Computed properties of K4Cu2AsSb (Amm2)

The starting structure is a calculated one from the Open Quantum Materials Database.

How was it computed?
We optimised the atoms and lattice with plane-wave HSE06 in VASP, keeping the symmetry. We then ran revTPSS (VASP) on the result. For comparison we relaxed it with r2SCAN (VASP) and the machine-learned potential PET-OMAD-S.

Computing times, on virtual CPUs of a shared AMD EPYC server
Method | k-points | One run
HSE06 (VASP) | 3×3×3 | 6.7 min on 16 CPUs
r2SCAN (VASP) | 4×4×4 | 4.1 min on 4 CPUs
revTPSS (VASP) | 4×4×4 | 10 min on 2 CPUs
mTASK (VASP) | 4×4×4 | 37 min on 2 CPUs
DD-RSH-CAM (VASP) | 2×2×2 | 3.2 min on 4 CPUs
PET-OMAD-S | n/a | under 1 s on 1 CPU
One run is the wall time to compute the 8-atom cell from scratch, at fixed geometry with those k-points, plus any analysis of its bands, orbitals and charges, which differs between methods. One run of DD-RSH-CAM (VASP) leaves out the run for its permittivity. Semilocal runs correct the energies, forces and stresses of HSE06 (VASP) for a coarse k-mesh, and a single run's time leaves them out.

Spin-orbit coupling is left out of the properties listed below, though the crystal holds Sb. The HSE06 k-mesh is coarse, which can put its gap about 0.05 eV off.

Where are the atoms?
The crystal is orthorhombic (Amm2). Its primitive cell in POSCAR format:
K4Cu2AsSb
1.0
6.1781 0 0
0 5.1758 3.8623
0 -5.1758 3.8623
K Cu As Sb
4 2 1 1
Direct
0 0.1586 0.8345
0 0.8345 0.1586
0.5 0.4737 0.1268
0.5 0.1268 0.4737
0.2757 0.6678 0.6678
0.7243 0.6678 0.6678
0.5 0.911 0.911
0 0.4259 0.4259

What is known of its stability?
At 0 K, PBEsol in the program GPAW finds no imaginary vibration at the zone centre.

What does the calculation predict?
Property | HSE06 | r2SCAN | PET-OMAD-S | revTPSS
Band gap (eV) | 1.74 | 1.29 | n/a | 1.12
Formation energy (eV/atom) | −0.425 | −0.439 | −0.303 | n/a
Volume per atom (Å³) | 30.88 | 30.22 | 29.33 | n/a
Bulk modulus (GPa) | n/a | n/a | 20 | n/a
Harmonic-mean electron mass (m_e) | 0.293 | 0.390 | n/a | 0.372
Harmonic-mean hole mass (m_e) | 1.42 | n/a | n/a | 1.49

In HSE06 the gap is indirect.